Relaxed structures: Rh7Ni

In Rh7Ni, one Ni atom in 4 was replaced by Cu or Zn. All runs used one cell of 32 atoms, in which the atoms and the lattice relaxed.

Rh7Ni (Fm-3m), spin-polarized, relaxed in PBEsol:
{"group": "Fm-3m", "cell": {"a": 7.506}, "sites": [["Ni", "4a", 0, 0, 0], ["Rh", "4b", 0, 0, 0.5], ["Rh", "24d", 0, 0.25, 0.25]]}

Rh7Ni (Fm-3m), spin-polarized, relaxed in HSE06 (doubtful):
{"group": "Fm-3m", "cell": {"a": 7.522}, "sites": [["Ni", "4a", 0, 0, 0], ["Rh", "4b", 0, 0, 0.5], ["Rh", "24d", 0, 0.25, 0.25]]}

Cu substituting for Ni in Rh7Ni (Fm-3m), 1 in 4, spin-polarized, relaxed in PBEsol:
{"group": "Pm-3m", "cell": {"a": 7.512}, "sites": [["Cu", "1a", 0, 0, 0], ["Ni", "3c", 0, 0.5, 0.5], ["Rh", "1b", 0.5, 0.5, 0.5], ["Rh", "3d", 0, 0, 0.5], ["Rh", "12i", 0, 0.2514, 0.2514], ["Rh", "12j", 0.2502, 0.2502, 0.5]]}

Cu substituting for Ni in Rh7Ni (Fm-3m), 1 in 4, spin-polarized, relaxed in r2SCAN (doubtful):
{"group": "Pm-3m", "cell": {"a": 7.555}, "sites": [["Cu", "1a", 0, 0, 0], ["Ni", "3c", 0, 0.5, 0.5], ["Rh", "1b", 0.5, 0.5, 0.5], ["Rh", "3d", 0, 0, 0.5], ["Rh", "12i", 0, 0.2513, 0.2513], ["Rh", "12j", 0.2502, 0.2502, 0.5]]}

Cu substituting for Ni in Rh7Ni (Fm-3m), 1 in 4, spin-polarized, relaxed in HSE06 (doubtful):
{"group": "Pm-3m", "cell": {"a": 7.525}, "sites": [["Cu", "1a", 0, 0, 0], ["Ni", "3c", 0, 0.5, 0.5], ["Rh", "1b", 0.5, 0.5, 0.5], ["Rh", "3d", 0, 0, 0.5], ["Rh", "12i", 0, 0.2509, 0.2509], ["Rh", "12j", 0.2499, 0.2499, 0.5]]}

Zn substituting for Ni in Rh7Ni (Fm-3m), 1 in 4, spin-polarized, relaxed in PBEsol:
{"group": "Pm-3m", "cell": {"a": 7.519}, "sites": [["Ni", "3c", 0, 0.5, 0.5], ["Rh", "1b", 0.5, 0.5, 0.5], ["Rh", "3d", 0, 0, 0.5], ["Rh", "12i", 0, 0.2523, 0.2523], ["Rh", "12j", 0.2502, 0.2502, 0.5], ["Zn", "1a", 0, 0, 0]]}

Zn substituting for Ni in Rh7Ni (Fm-3m), 1 in 4, spin-polarized, relaxed in r2SCAN (doubtful):
{"group": "Pm-3m", "cell": {"a": 7.562}, "sites": [["Ni", "3c", 0, 0.5, 0.5], ["Rh", "1b", 0.5, 0.5, 0.5], ["Rh", "3d", 0, 0, 0.5], ["Rh", "12i", 0, 0.2523, 0.2523], ["Rh", "12j", 0.2503, 0.2503, 0.5], ["Zn", "1a", 0, 0, 0]]}

Zn substituting for Ni in Rh7Ni (Fm-3m), 1 in 4, spin-polarized, relaxed in HSE06 (doubtful):
{"group": "Pm-3m", "cell": {"a": 7.532}, "sites": [["Ni", "3c", 0, 0.5, 0.5], ["Rh", "1b", 0.5, 0.5, 0.5], ["Rh", "3d", 0, 0, 0.5], ["Rh", "12i", 0, 0.2513, 0.2513], ["Rh", "12j", 0.2499, 0.2499, 0.5], ["Zn", "1a", 0, 0, 0]]}
